Dy2Fe3Pd9P7 (Pm)

The starting structure is that of Pr2Cu9Mn3As7 (P-6), with Pr replaced by Dy, Mn replaced by Fe, Cu replaced by Pd, and As replaced by P.

VASP relaxed the atoms and the lattice in PBE, with PBE PAW potentials (P, Fe_pv, Pd, Dy_3), a 520 eV cutoff, Gaussian smearing of 0.1 eV and 3×3×7 k-points along the computed cell's own vectors. The spins are collinear and spin–orbit coupling is left out, so no moment has an orbital part. An atom's moment is the part within a sphere round it, so the atoms' moments needn't add up to the cell's. In a test, such moments on V to Ni lay typically 0.2 to 0.4 μB from measured ordered moments. In a test, a search of spin orders like the one below ended with antiparallel spins for three in four known antiferromagnets, and with parallel ones for seven in eight ferromagnets.

Computing times, on virtual CPUs of a shared server
Method | k-points | Work | Runs | Total CPU time
PBE (VASP) | 3×3×7 | 1 cell of 21 atoms, relaxed | 9 | 5.8 h
A total includes any relaxation, mostly from another method's geometry, and further runs for band edges, spin states, other properties or references, whose cells and meshes can differ.

A machine-learned potential finds that the relaxed structure, once disturbed, distorts and gains about 30 meV per atom or more. The 4f electrons of Dy are frozen in the core, as in Dy³⁺, so no computed moment includes theirs. By Hund's rules the free ion has 10 μB, from spin and orbit together, and a crystal's field can lower that. The PBE formation energy is against the pure elements, each relaxed by the same method, and has no fitted corrections. In a test on known compounds, such values lay typically 0.05 eV per atom from measured enthalpies, and over 0.18 in one case of ten. It doesn't show whether the crystal is stable against other compounds.

Net spin moment of the 21-atom cell, without the 4f electrons of Dy: PBE gives 2.74 μB
Formation energy: PBE gives −0.618 eV/atom
Volume: PBE gives 15.24 Å³ per atom

In PBE the state given has antiparallel spins that don't cancel, and no gap or one of under 0.1 eV. Its spins started with sizes of 3 μB on Fe. The crystal was first relaxed from a start with parallel spins, and one other pattern of signs was then tried at that geometry. That lay 20 meV per atom of Fe below the first state, so it was relaxed in its turn and is the one given. The first had parallel spins, with a net moment of 7.75 μB for this cell. An order that wasn't tried may lie lower. The relaxation kept the symmetry of the atoms and their starting spins. Any distortions of under 0.02 Å were then averaged out. The crystal started in the space group P-6 and ended in Pm. That change may belong to this one state at 0 K, and need not be seen in a sample.

The crystal is monoclinic (Pm). Its 21-atom cell in JSON:
{"lattice_angstrom": [[9.7474, -0.0431, 0.0], [-4.911, 8.4714, 0.0], [0.0, 0.0, 3.8864]], "species": ["P", "P", "P", "P", "P", "P", "P", "Fe", "Fe", "Fe", "Pd", "Pd", "Pd", "Pd", "Pd", "Pd", "Pd", "Pd", "Pd", "Dy", "Dy"], "fractional": [[0.6227, 0.546, 0.0], [0.9238, 0.3767, 0.0], [0.4525, 0.0788, 0.0], [0.7376, 0.956, 0.5], [0.2149, 0.2602, 0.5], [0.0438, 0.7825, 0.5], [0.3327, 0.6714, 0.0], [0.4273, 0.5285, 0.5], [0.1196, 0.5826, 0.5], [0.4602, 0.8747, 0.5], [0.4005, 0.2953, 0.0], [0.8931, 0.5969, 0.0], [0.7012, 0.1043, 0.0], [0.6051, 0.7814, 0.0], [0.1802, 0.3981, 0.0], [0.2155, 0.8263, 0.0], [0.7737, 0.7212, 0.5], [0.9464, 0.2298, 0.5], [0.2821, 0.0548, 0.5], [0.9994, 0.0015, 0.0], [0.6675, 0.3329, 0.5]]}

Spin moments in μB, without the 4f electrons of Dy, in the same order of atoms:
PBE: −0.01 0.00 0.01 −0.01 0.00 −0.01 0.01 2.67 2.69 −2.66 0.03 0.01 −0.03 −0.04 0.01 0.05 −0.05 −0.01 0.06 0.02 0.00